Crystal record: Nb2WTe6 (C2/m)

Nb2WTe6 was built from Nb2MoTe6 (C2/m) by replacing Mo by W.

Method
The geometry is from r2SCAN+D3(BJ) (VASP, 450 eV cutoff) under symmetry constraints. Values from rev-vdW-DF2 (VASP) follow a separate relaxation.

Computing times, on virtual CPUs of a shared AMD EPYC server
Method | k-points | One run
r2SCAN+D3(BJ) (VASP) | 9×4×9 | 2.8 min on 8 CPUs
rev-vdW-DF2 (VASP) | 9×4×9 | 2.7 min on 6 CPUs
TM (VASP) | 9×4×9 | 4.1 min on 4 CPUs
One run is the wall time to compute the 9-atom cell from scratch, at fixed geometry with those k-points, plus any analysis of its bands, orbitals and charges, which differs between methods.

A machine-learned potential finds that this structure, once disturbed, distorts and gains at least 7 meV per atom. In a related crystal, the density of states at E_F still moved on a denser k-mesh. The density of states is a broadened average over interpolated bands, and can be 20% or more from the value at the Fermi level itself.

Structure
The crystal is monoclinic (C2/m). Its primitive cell in fractional coordinates:
a, b, c = 3.634, 8.083, 8.954 Å; α, β, γ = 111.26°, 101.71°, 90°
Nb 0.3575 0.7253 0.7149
Nb 0.6425 0.2747 0.2851
W 0 0 0
Te 0.1682 0.0501 0.3365
Te 0.8318 0.9499 0.6635
Te 0.1774 0.5626 0.3547
Te 0.8226 0.4374 0.6453
Te 0.4879 0.2518 0.9757
Te 0.5121 0.7482 0.0243

Properties
Formation energy (eV/atom): r2SCAN+D3(BJ) gives −0.355, rev-vdW-DF2 gives −0.294
Volume per atom (Å³): r2SCAN+D3(BJ) gives 26.58, rev-vdW-DF2 gives 26.44
Density of states at E_F (states/eV per atom): r2SCAN+D3(BJ) gives 0.30, rev-vdW-DF2 gives 0.37

It has no band gap in r2SCAN+D3(BJ), and the states at the Fermi level are mainly Te p, Nb d and W d.